Relaxed structures: Ni4Si3Ge

Superlattices of Ni4Si3Ge and Co4Si3Ge were built with (010) interfaces. Each has n planes of Ni and then n of Co, and n was varied. Indices refer to the conventional cell of the ordered crystal (Pm). Each stands free: its atoms and lattice relaxed, so the two kinds of layer share one in-plane lattice. The two pure crystals are given unstrained, in the same structure.

Co2Ni2Si3Ge (Pm), 1 + 1 superlattice, relaxed in PBE (VASP):
{"group": "Pm", "cell": {"a": 5.276, "b": 3.198, "c": 5.853, "beta": 90.08}, "sites": [["Co", "1a", 0.5008, 0, 0.3018], ["Co", "1a", 0.9885, 0, 0.1869], ["Ge", "1b", 0.1874, 0.5, 0.4202], ["Ni", "1b", 0.0009, 0.5, 0.8098], ["Ni", "1b", 0.5084, 0.5, 0.6993], ["Si", "1a", 0.3157, 0, 0.9353], ["Si", "1a", 0.813, 0, 0.5676], ["Si", "1b", 0.6852, 0.5, 0.0792]]}
